Relaxed structures: Rb2PdCl6

In Rb2PdCl6, every Cl atom was replaced by F or Br. Each began in the structure of Rb2PdCl6, and the atoms and the lattice relaxed within its symmetry.

Rb2PdCl6 (Fm-3m), relaxed in r2SCAN (VASP):
{"group": "Fm-3m", "cell": {"a": 9.941}, "sites": [["Cl", "24e", 0, 0, 0.2345], ["Pd", "4a", 0, 0, 0], ["Rb", "8c", 0.25, 0.25, 0.25]]}

Rb2PdCl6 (Fm-3m), relaxed in WC (GPAW):
{"group": "Fm-3m", "cell": {"a": 9.846}, "sites": [["Cl", "24e", 0, 0, 0.2356], ["Pd", "4a", 0, 0, 0], ["Rb", "8c", 0.25, 0.25, 0.25]]}

Rb2PdF6 (Fm-3m), relaxed in r2SCAN (VASP):
{"group": "Fm-3m", "cell": {"a": 8.516}, "sites": [["F", "24e", 0, 0, 0.2258], ["Pd", "4a", 0, 0, 0], ["Rb", "8c", 0.25, 0.25, 0.25]]}

Rb2PdBr6 (Fm-3m), relaxed in r2SCAN (VASP):
{"group": "Fm-3m", "cell": {"a": 10.479}, "sites": [["Br", "24e", 0, 0, 0.2376], ["Pd", "4a", 0, 0, 0], ["Rb", "8c", 0.25, 0.25, 0.25]]}

Rb2PdBr6 (Fm-3m), relaxed in WC (GPAW):
{"group": "Fm-3m", "cell": {"a": 10.338}, "sites": [["Br", "24e", 0, 0, 0.2398], ["Pd", "4a", 0, 0, 0], ["Rb", "8c", 0.25, 0.25, 0.25]]}

Rb2PdBr6 (Fm-3m), held on the lattice of Rb2PdCl6, relaxed in r2SCAN (VASP):
{"group": "Fm-3m", "cell": {"a": 9.94}, "sites": [["Br", "24e", 0, 0, 0.2476], ["Pd", "4a", 0, 0, 0], ["Rb", "8c", 0.25, 0.25, 0.25]]}

Rb2PdBr6 (Fm-3m), held on the lattice of Rb2PdCl6, relaxed in PBEsol (Quantum ESPRESSO):
{"group": "Fm-3m", "cell": {"a": 9.844}, "sites": [["Br", "24e", 0, 0, 0.2492], ["Pd", "4a", 0, 0, 0], ["Rb", "8c", 0.25, 0.25, 0.25]]}
